Relaxed structures: InGaSe2

In a sheet of InGaSe2, a fraction x of the Ga atoms was replaced by Al. Every composition used one cell of 12 atoms with 3 of these sites, and the atoms and the in-plane lattice relaxed.

A sheet of In3AlGa2Se6, relaxed in PBE (VASP):
12
Lattice="0 6.8189 0 -5.9053 -3.4094 0 0 0 18.101" pbc="T T F"
Se -1.97 1.136 6.485
Se -3.935 4.545 6.485
Se 0 4.548 6.485
Al 0 2.273 7.491
Ga -1.968 -1.136 7.657
Ga -3.937 2.273 7.657
In 0 2.273 10.172
In -1.968 -1.136 10.315
In -3.937 2.273 10.315
Se -3.966 -2.256 11.62
Se -1.939 1.153 11.62
Se 0 4.512 11.62

A sheet of In3Al2GaSe6, relaxed in PBE (VASP):
12
Lattice="0 6.8053 0 -5.8936 -3.4027 0 0 0 18.0688" pbc="T T F"
Se -3.929 -2.268 6.468
Se -1.964 1.134 6.468
Se 0 4.537 6.468
Al -1.965 -1.134 7.515
Al 0 2.268 7.515
Ga -3.929 2.268 7.697
In -1.965 -1.134 10.198
In 0 2.268 10.198
In -3.929 2.268 10.369
Se -3.929 -2.227 11.613
Se -1.929 1.114 11.613
Se -0.036 4.516 11.613

A sheet of InAlSe2, relaxed in PBE (VASP):
12
Lattice="0 6.7844 0 -5.8754 -3.3922 0 0 0 18.0366" pbc="T T F"
Se -3.917 -2.261 6.45
Se -1.958 1.131 6.45
Se 0 4.523 6.45
Al -1.958 -1.131 7.553
Al -3.917 2.261 7.553
Al 0 2.261 7.553
In -1.958 -1.131 10.239
In -3.917 2.261 10.239
In 0 2.261 10.239
Se -3.917 -2.261 11.607
Se -1.958 1.131 11.607
Se 0 4.523 11.607
